Relaxed structures: PuH3

In PuH3, one Pu atom in 12 was replaced by Y, Zr or Hf. All runs used one cell of 48 atoms, in which the atoms and the lattice relaxed.

PuH3 (P-3m1), spin-polarized, relaxed in PBEsol:
{"group": "P-3m1", "cell": {"a": 3.659, "c": 6.518}, "sites": [["H", "2c", 0, 0, 0.2807], ["H", "2d", "1/3", "2/3", 0.0946], ["H", "2d", "1/3", "2/3", 0.404], ["Pu", "2d", "1/3", "2/3", 0.7521]]}

PuH3 (P-3m1), spin-polarized, relaxed in LDA:
{"group": "P-3m1", "cell": {"a": 3.627, "c": 6.447}, "sites": [["H", "2c", 0, 0, 0.2804], ["H", "2d", "1/3", "2/3", 0.0955], ["H", "2d", "1/3", "2/3", 0.4041], ["Pu", "2d", "1/3", "2/3", 0.7526]]}

Y substituting for Pu in PuH3 (P-3m1), 1 in 12, spin-polarized, relaxed in PBEsol:
{"group": "P31m", "cell": {"a": 6.301, "c": 13.029}, "sites": [["H", "1a", 0, 0, 0.2976], ["H", "1a", 0, 0, 0.451], ["H", "1a", 0, 0, 0.794], ["H", "1a", 0, 0, 0.949], ["H", "2b", "1/3", "2/3", 0.2971], ["H", "2b", "1/3", "2/3", 0.4512], ["H", "2b", "1/3", "2/3", 0.794], ["H", "2b", "1/3", "2/3", 0.9496], ["H", "3c", 0, 0.3335, 0.6983], ["H", "3c", 0, 0.3336, 0.5448], ["H", "3c", 0, 0.3374, 0.2016], ["H", "3c", 0, 0.3398, 0.0445], ["H", "3c", 0, 0.6667, 0.3408], ["H", "3c", 0, 0.6667, 0.9022], ["H", "3c", 0, 0.6667, 0.6638], ["H", "3c", 0, 0.6692, 0.12], ["Pu", "1a", 0, 0, 0.6224], ["Pu", "2b", "1/3", "2/3", 0.1228], ["Pu", "2b", "1/3", "2/3", 0.6224], ["Pu", "3c", 0, 0.3332, 0.8731], ["Pu", "3c", 0, 0.3332, 0.3739], ["Y", "1a", 0, 0, 0.123]]}

Zr substituting for Pu in PuH3 (P-3m1), 1 in 12, spin-polarized, relaxed in PBEsol:
{"group": "P31m", "cell": {"a": 6.282, "c": 12.954}, "sites": [["H", "1a", 0, 0, 0.2923], ["H", "1a", 0, 0, 0.4533], ["H", "1a", 0, 0, 0.8018], ["H", "1a", 0, 0, 0.9641], ["H", "2b", "1/3", "2/3", 0.2995], ["H", "2b", "1/3", "2/3", 0.4538], ["H", "2b", "1/3", "2/3", 0.801], ["H", "2b", "1/3", "2/3", 0.9562], ["H", "3c", 0, 0.3153, 0.202], ["H", "3c", 0, 0.3209, 0.0531], ["H", "3c", 0, 0.3334, 0.705], ["H", "3c", 0, 0.3335, 0.548], ["H", "3c", 0, 0.6646, 0.3456], ["H", "3c", 0, 0.665, 0.8571], ["H", "3c", 0, 0.6667, 0.6473], ["H", "3c", 0, 0.686, 0.1236], ["Pu", "1a", 0, 0, 0.6255], ["Pu", "2b", "1/3", "2/3", 0.126], ["Pu", "2b", "1/3", "2/3", 0.6255], ["Pu", "3c", 0, 0.3316, 0.3762], ["Pu", "3c", 0, 0.3319, 0.8799], ["Zr", "1a", 0, 0, 0.1262]]}

Hf substituting for Pu in PuH3 (P-3m1), 1 in 12, spin-polarized, relaxed in PBEsol:
{"group": "P31m", "cell": {"a": 6.272, "c": 12.946}, "sites": [["H", "1a", 0, 0, 0.2901], ["H", "1a", 0, 0, 0.4529], ["H", "1a", 0, 0, 0.8017], ["H", "1a", 0, 0, 0.9662], ["H", "2b", "1/3", "2/3", 0.2992], ["H", "2b", "1/3", "2/3", 0.4535], ["H", "2b", "1/3", "2/3", 0.8008], ["H", "2b", "1/3", "2/3", 0.9562], ["H", "3c", 0, 0.3133, 0.2017], ["H", "3c", 0, 0.3189, 0.0531], ["H", "3c", 0, 0.3334, 0.7048], ["H", "3c", 0, 0.3335, 0.5476], ["H", "3c", 0, 0.6644, 0.3437], ["H", "3c", 0, 0.6647, 0.8577], ["H", "3c", 0, 0.6667, 0.6501], ["H", "3c", 0, 0.6884, 0.124], ["Hf", "1a", 0, 0, 0.1262], ["Pu", "1a", 0, 0, 0.6252], ["Pu", "2b", "1/3", "2/3", 0.1258], ["Pu", "2b", "1/3", "2/3", 0.6253], ["Pu", "3c", 0, 0.3314, 0.3758], ["Pu", "3c", 0, 0.3317, 0.88]]}

Hf substituting for Pu in PuH3 (P-3m1), 1 in 12, spin-polarized, relaxed in LDA:
{"group": "P31m", "cell": {"a": 6.216, "c": 12.811}, "sites": [["H", "1a", 0, 0, 0.2903], ["H", "1a", 0, 0, 0.4527], ["H", "1a", 0, 0, 0.8012], ["H", "1a", 0, 0, 0.9656], ["H", "2b", "1/3", "2/3", 0.2992], ["H", "2b", "1/3", "2/3", 0.453], ["H", "2b", "1/3", "2/3", 0.8005], ["H", "2b", "1/3", "2/3", 0.9557], ["H", "3c", 0, 0.3136, 0.2016], ["H", "3c", 0, 0.3192, 0.0534], ["H", "3c", 0, 0.3335, 0.7047], ["H", "3c", 0, 0.3336, 0.5478], ["H", "3c", 0, 0.6641, 0.3429], ["H", "3c", 0, 0.6646, 0.8586], ["H", "3c", 0, 0.6667, 0.6527], ["H", "3c", 0, 0.6877, 0.1228], ["Hf", "1a", 0, 0, 0.126], ["Pu", "1a", 0, 0, 0.6249], ["Pu", "2b", "1/3", "2/3", 0.1256], ["Pu", "2b", "1/3", "2/3", 0.625], ["Pu", "3c", 0, 0.3312, 0.3759], ["Pu", "3c", 0, 0.3316, 0.8801]]}
